Relaxed structures: Ca2Ag5Zn5

One point defect at a time was put into Ca2Ag5Zn5: Ca vacancy (next to 6 Ag and 12 Zn); Ca vacancy (next to 10 Ag and 8 Zn); Ca-on-Ag antisite (next to 5 Ag, 3 Ca and 4 Zn). The perfect cell has 24 atoms. Its lattice was held, and the atoms relaxed.

Ca2Ag5Zn5 (Pmmm), relaxed in r2SCAN:
{"group": "Pmmm", "cell": {"a": 4.485, "b": 5.288, "c": 9.507}, "sites": [["Ag", "1d", 0.5, 0, 0.5], ["Ag", "2q", 0, 0, 0.3202], ["Ag", "2r", 0, 0.5, 0.1669], ["Ca", "1a", 0, 0, 0], ["Ca", "1g", 0, 0.5, 0.5], ["Zn", "1f", 0.5, 0.5, 0], ["Zn", "4v", 0.5, 0.2503, 0.2453]]}

Ca2Ag5Zn5 (Pmmm), relaxed in PBEsol:
{"group": "Pmmm", "cell": {"a": 4.449, "b": 5.255, "c": 9.409}, "sites": [["Ag", "1d", 0.5, 0, 0.5], ["Ag", "2q", 0, 0, 0.3208], ["Ag", "2r", 0, 0.5, 0.1663], ["Ca", "1a", 0, 0, 0], ["Ca", "1g", 0, 0.5, 0.5], ["Zn", "1f", 0.5, 0.5, 0], ["Zn", "4v", 0.5, 0.2503, 0.2461]]}

Ca2Ag5Zn5 (Pmmm), relaxed in r2SCAN+rVV10:
{"group": "Pmmm", "cell": {"a": 4.47, "b": 5.256, "c": 9.438}, "sites": [["Ag", "1d", 0.5, 0, 0.5], ["Ag", "2q", 0, 0, 0.3208], ["Ag", "2r", 0, 0.5, 0.1666], ["Ca", "1a", 0, 0, 0], ["Ca", "1g", 0, 0.5, 0.5], ["Zn", "1f", 0.5, 0.5, 0], ["Zn", "4v", 0.5, 0.2502, 0.2451]]}

A neutral Ca vacancy (next to 6 Ag and 12 Zn) in Ca2Ag5Zn5 (Pmmm), 24-atom cell, relaxed in r2SCAN:
{"group": "Fmmm", "cell": {"a": 8.971, "b": 10.576, "c": 19.014}, "sites": [["Ag", "8d", 0.25, 0, 0.25], ["Ag", "8i", 0, 0, 0.1525], ["Ag", "8i", 0, 0, 0.3405], ["Ag", "16m", 0, 0.2429, 0.0794], ["Ca", "4b", 0, 0, 0.5], ["Ca", "8c", 0, 0.25, 0.25], ["Zn", "8e", 0.25, 0.25, 0], ["Zn", "32p", 0.2474, 0.1272, 0.3752]]}

A neutral Ca vacancy (next to 6 Ag and 12 Zn) in Ca2Ag5Zn5 (Pmmm), 24-atom cell, relaxed in PBEsol:
{"group": "Fmmm", "cell": {"a": 8.897, "b": 10.509, "c": 18.817}, "sites": [["Ag", "8d", 0.25, 0, 0.25], ["Ag", "8i", 0, 0, 0.1538], ["Ag", "8i", 0, 0, 0.3401], ["Ag", "16m", 0, 0.2433, 0.0796], ["Ca", "4b", 0, 0, 0.5], ["Ca", "8c", 0, 0.25, 0.25], ["Zn", "8e", 0.25, 0.25, 0], ["Zn", "32p", 0.2478, 0.1269, 0.3752]]}

A neutral Ca vacancy (next to 6 Ag and 12 Zn) in Ca2Ag5Zn5 (Pmmm), 24-atom cell, relaxed in r2SCAN+rVV10:
{"group": "Fmmm", "cell": {"a": 8.94, "b": 10.511, "c": 18.877}, "sites": [["Ag", "8d", 0.25, 0, 0.25], ["Ag", "8i", 0, 0, 0.1527], ["Ag", "8i", 0, 0, 0.3402], ["Ag", "16m", 0, 0.2425, 0.0793], ["Ca", "4b", 0, 0, 0.5], ["Ca", "8c", 0, 0.25, 0.25], ["Zn", "8e", 0.25, 0.25, 0], ["Zn", "32p", 0.2472, 0.127, 0.3755]]}

A neutral Ca vacancy (next to 10 Ag and 8 Zn) in Ca2Ag5Zn5 (Pmmm), 24-atom cell, relaxed in r2SCAN:
{"group": "Fmmm", "cell": {"a": 8.971, "b": 10.576, "c": 19.014}, "sites": [["Ag", "8e", 0.25, 0.25, 0], ["Ag", "8i", 0, 0, 0.1658], ["Ag", "8i", 0, 0, 0.3369], ["Ag", "16m", 0, 0.2433, 0.4131], ["Ca", "4a", 0, 0, 0], ["Ca", "8c", 0, 0.25, 0.25], ["Zn", "8d", 0.25, 0, 0.25], ["Zn", "32p", 0.2476, 0.1272, 0.1293]]}

A neutral Ca vacancy (next to 10 Ag and 8 Zn) in Ca2Ag5Zn5 (Pmmm), 24-atom cell, relaxed in PBEsol:
{"group": "Fmmm", "cell": {"a": 8.897, "b": 10.509, "c": 18.817}, "sites": [["Ag", "8e", 0.25, 0.25, 0], ["Ag", "8i", 0, 0, 0.1663], ["Ag", "8i", 0, 0, 0.3362], ["Ag", "16m", 0, 0.2438, 0.4131], ["Ca", "4a", 0, 0, 0], ["Ca", "8c", 0, 0.25, 0.25], ["Zn", "8d", 0.25, 0, 0.25], ["Zn", "32p", 0.248, 0.1268, 0.1283]]}

A neutral Ca vacancy (next to 10 Ag and 8 Zn) in Ca2Ag5Zn5 (Pmmm), 24-atom cell, relaxed in r2SCAN+rVV10:
{"group": "Fmmm", "cell": {"a": 8.94, "b": 10.511, "c": 18.877}, "sites": [["Ag", "8e", 0.25, 0.25, 0], ["Ag", "8i", 0, 0, 0.166], ["Ag", "8i", 0, 0, 0.337], ["Ag", "16m", 0, 0.2426, 0.4134], ["Ca", "4a", 0, 0, 0], ["Ca", "8c", 0, 0.25, 0.25], ["Zn", "8d", 0.25, 0, 0.25], ["Zn", "32p", 0.2474, 0.127, 0.1291]]}

A neutral Ca-on-Ag antisite (next to 5 Ag, 3 Ca and 4 Zn) in Ca2Ag5Zn5 (Pmmm), 24-atom cell, relaxed in r2SCAN:
{"group": "Fmm2", "cell": {"a": 8.971, "b": 10.576, "c": 19.014}, "sites": [["Ag", "4a", 0, 0, 0.1519], ["Ag", "4a", 0, 0, 0.3444], ["Ag", "4a", 0, 0, 0.6652], ["Ag", "8c", 0, 0.2422, 0.9181], ["Ag", "8c", 0, 0.2477, 0.5831], ["Ag", "8d", 0.2348, 0, 0.2482], ["Ca", "4a", 0, 0, 0.002], ["Ca", "4a", 0, 0, 0.5023], ["Ca", "4a", 0, 0, 0.8292], ["Ca", "8c", 0, 0.2316, 0.2458], ["Zn", "8b", 0.25, 0.25, 0.0017], ["Zn", "16e", 0.238, 0.1289, 0.3798], ["Zn", "16e", 0.2475, 0.125, 0.623]]}

A neutral Ca-on-Ag antisite (next to 5 Ag, 3 Ca and 4 Zn) in Ca2Ag5Zn5 (Pmmm), 24-atom cell, relaxed in PBEsol:
{"group": "Fmm2", "cell": {"a": 8.897, "b": 10.509, "c": 18.817}, "sites": [["Ag", "4a", 0, 0, 0.1522], ["Ag", "4a", 0, 0, 0.344], ["Ag", "4a", 0, 0, 0.665], ["Ag", "8c", 0, 0.2424, 0.9184], ["Ag", "8c", 0, 0.248, 0.583], ["Ag", "8d", 0.235, 0, 0.2485], ["Ca", "4a", 0, 0, 0.0018], ["Ca", "4a", 0, 0, 0.5021], ["Ca", "4a", 0, 0, 0.8292], ["Ca", "8c", 0, 0.2323, 0.246], ["Zn", "8b", 0.25, 0.25, 0.0016], ["Zn", "16e", 0.2383, 0.1288, 0.3793], ["Zn", "16e", 0.2475, 0.1251, 0.6234]]}

A neutral Ca-on-Ag antisite (next to 5 Ag, 3 Ca and 4 Zn) in Ca2Ag5Zn5 (Pmmm), 24-atom cell, relaxed in r2SCAN+rVV10:
{"group": "Fmm2", "cell": {"a": 8.94, "b": 10.511, "c": 18.877}, "sites": [["Ag", "4a", 0, 0, 0.1521], ["Ag", "4a", 0, 0, 0.3442], ["Ag", "4a", 0, 0, 0.6651], ["Ag", "8c", 0, 0.2425, 0.9181], ["Ag", "8c", 0, 0.2478, 0.5832], ["Ag", "8d", 0.235, 0, 0.2484], ["Ca", "4a", 0, 0, 0.0018], ["Ca", "4a", 0, 0, 0.5022], ["Ca", "4a", 0, 0, 0.829], ["Ca", "8c", 0, 0.2322, 0.246], ["Zn", "8b", 0.25, 0.25, 0.0016], ["Zn", "16e", 0.2384, 0.1287, 0.3798], ["Zn", "16e", 0.2474, 0.125, 0.623]]}
